Relaxed structures: Mo2S3Se

The amount of P in Mo2S3Se was varied, by putting it in place of one S atom (site 3 of 3) in cells of 24 and 12 atoms. In each cell the atoms and the lattice relaxed.

Mo2S3Se (P21/m), relaxed in LDA (GPAW):
{"group": "P2_1/m", "cell": {"a": 5.451, "b": 3.15, "c": 12.274, "beta": 90.41}, "sites": [["Mo", "2e", 0.082, 0.25, 0.2562], ["Mo", "2e", 0.4233, 0.25, 0.7436], ["S", "2e", 0.0854, 0.25, 0.6197], ["S", "2e", 0.4112, 0.25, 0.1308], ["S", "2e", 0.4148, 0.25, 0.3826], ["Se", "2e", 0.0904, 0.25, 0.8824]]}

P substituting for S (site 3 of 3) in Mo2S3Se (P21/m), 8.33% P, relaxed in r2SCAN+D3(BJ) (VASP):
24
Lattice="-5.5666 3.2171 -0.0257 5.5666 3.2171 0.0257 -0.0635 -3.2171 -12.3307" pbc="T T T"
Se 0.46 -0.804 -10.879
Se 0.468 2.413 -10.883
S -2.334 0.801 -10.732
S 3.232 0.807 -10.707
Mo 2.32 -0.804 -9.174
Mo -0.497 0.805 -9.192
Mo 5.07 0.803 -9.167
Mo 2.319 2.413 -9.171
S 0.44 -0.804 -7.672
S -2.343 0.805 -7.65
S 0.439 2.413 -7.67
S 3.224 0.804 -7.624
S -0.497 0.821 -4.652
S -3.287 2.413 -4.701
S 2.261 2.413 -4.675
S -0.497 4.005 -4.652
Mo -2.385 0.807 -3.161
Mo -5.131 2.413 -3.172
Mo -2.385 4.019 -3.161
Mo 0.435 2.413 -3.132
P -3.298 2.413 -1.62
S 2.273 2.413 -1.606
Se -0.524 0.801 -1.457
Se -0.524 4.025 -1.457

P substituting for S (site 3 of 3) in Mo2S3Se (P21/m), 8.33% P, relaxed in rev-vdW-DF2 (VASP):
24
Lattice="-5.5643 3.2158 -0.028 5.5643 3.2158 0.028 -0.0685 -3.2158 -12.3275" pbc="T T T"
Se 0.458 -0.804 -10.898
Se 0.467 2.412 -10.903
S -2.336 0.8 -10.747
S 3.229 0.808 -10.719
Mo 2.317 -0.804 -9.172
Mo -0.5 0.805 -9.191
Mo 5.065 0.803 -9.163
Mo 2.315 2.412 -9.168
S 0.436 -0.804 -7.655
S 0.435 2.412 -7.654
S -2.345 0.805 -7.635
S 3.219 0.803 -7.607
S -0.498 0.82 -4.667
S -3.288 2.412 -4.713
S 2.259 2.412 -4.687
S -0.498 4.004 -4.667
Mo -2.385 0.805 -3.161
Mo -5.133 2.412 -3.174
Mo -2.385 4.019 -3.161
Mo 0.432 2.412 -3.131
P -3.3 2.412 -1.595
S 2.269 2.412 -1.589
Se -0.527 0.801 -1.436
Se -0.527 4.023 -1.436

P substituting for S (site 3 of 3) in Mo2S3Se (P21/m), 16.7% P, relaxed in r2SCAN+D3(BJ) (VASP):
12
Lattice="0 -3.2278 0 -5.5729 0 -0.0607 -0.1419 0 -12.246" pbc="T T T"
Se -5.117 -0.807 -10.888
S -2.358 -2.421 -10.688
Mo -3.277 -0.807 -9.162
Mo -0.523 -2.421 -9.147
S -5.171 -0.807 -7.681
S -2.38 -2.421 -7.613
S -3.35 -0.807 -4.684
S -0.544 -2.421 -4.628
Mo -5.198 -0.807 -3.169
Mo -2.443 -2.421 -3.128
P -3.365 -0.807 -1.626
Se -0.563 -2.421 -1.427

P substituting for S (site 3 of 3) in Mo2S3Se (P21/m), 16.7% P, relaxed in LDA (GPAW):
12
Lattice="0 -3.1743 0 -5.4827 0 -0.0455 -0.1107 0 -11.8293" pbc="T T T"
Se -5.013 -0.794 -10.565
S -2.307 -2.381 -10.372
Mo -0.496 -2.381 -8.834
Mo -3.206 -0.794 -8.84
S -5.066 -0.794 -7.36
S -2.318 -2.381 -7.3
S -3.283 -0.794 -4.559
S -0.528 -2.381 -4.521
Mo -5.104 -0.794 -3.056
Mo -2.388 -2.381 -3.025
P -3.299 -0.794 -1.482
Se -0.553 -2.381 -1.334
